Relaxed structures: Sr2HfTiO6

Biaxial strain was applied to Sr2HfTiO6 in the (001) plane. Positive strain is tensile. The atoms and the rest of the lattice relaxed, so that the only stress is the imposed one.

Sr2HfTiO6 (Pmm2), -2.4% biaxial strain in the (001) plane, relaxed in PBEsol (VASP):
{"group": "Pmm2", "cell": {"a": 3.914, "b": 7.742, "c": 4.173}, "sites": [["Hf", "1a", 0, 0, 0.9154], ["O", "1a", 0, 0, 0.4398], ["O", "1b", 0, 0.5, 0.4456], ["O", "1c", 0.5, 0, 0.9848], ["O", "1d", 0.5, 0.5, 0.931], ["O", "2g", 0, 0.2603, 0.9605], ["Sr", "2h", 0.5, 0.2607, 0.3804], ["Ti", "1b", 0, 0.5, 0.8817]]}

Sr2HfTiO6 (Pmm2), -1.2% biaxial strain in the (001) plane, relaxed in PBEsol (VASP):
{"group": "Pmm2", "cell": {"a": 3.963, "b": 7.837, "c": 4.104}, "sites": [["Hf", "1a", 0, 0, 0.9226], ["O", "1a", 0, 0, 0.4371], ["O", "1b", 0, 0.5, 0.4428], ["O", "1c", 0.5, 0, 0.9696], ["O", "1d", 0.5, 0.5, 0.9311], ["O", "2g", 0, 0.2601, 0.9541], ["Sr", "2h", 0.5, 0.2609, 0.3899], ["Ti", "1b", 0, 0.5, 0.8888]]}

Sr2HfTiO6 (Pmm2), +1.2% biaxial strain in the (001) plane, relaxed in PBEsol (VASP):
{"group": "Pmm2", "cell": {"a": 4.059, "b": 8.028, "c": 4.024}, "sites": [["Hf", "1a", 0, 0, 0.9287], ["O", "1a", 0, 0, 0.4335], ["O", "1b", 0, 0.5, 0.4417], ["O", "1c", 0.5, 0, 0.9451], ["O", "1d", 0.5, 0.5, 0.9334], ["O", "2g", 0, 0.2599, 0.9461], ["Sr", "2h", 0.5, 0.2615, 0.4027], ["Ti", "1b", 0, 0.5, 0.9]]}

Sr2HfTiO6 (Pmm2), +2.4% biaxial strain in the (001) plane, relaxed in PBEsol (VASP):
{"group": "Pmm2", "cell": {"a": 4.107, "b": 8.123, "c": 3.998}, "sites": [["Hf", "1a", 0, 0, 0.9298], ["O", "1a", 0, 0, 0.4331], ["O", "1b", 0, 0.5, 0.4412], ["O", "1c", 0.5, 0, 0.9419], ["O", "1d", 0.5, 0.5, 0.9338], ["O", "2g", 0, 0.2599, 0.9439], ["Sr", "2h", 0.5, 0.262, 0.4047], ["Ti", "1b", 0, 0.5, 0.903]]}

Sr2HfTiO6 (Pmm2), +2.4% biaxial strain in the (001) plane, other dimensions held, relaxed in PBEsol (VASP):
{"group": "Pmm2", "cell": {"a": 4.107, "b": 8.123, "c": 4.058}, "sites": [["Hf", "1a", 0, 0, 0.929], ["O", "1a", 0, 0, 0.435], ["O", "1b", 0, 0.5, 0.447], ["O", "1c", 0.5, 0, 0.949], ["O", "1d", 0.5, 0.5, 0.9371], ["O", "2g", 0, 0.26, 0.949], ["Sr", "2h", 0.5, 0.2618, 0.3936], ["Ti", "1b", 0, 0.5, 0.8976]]}
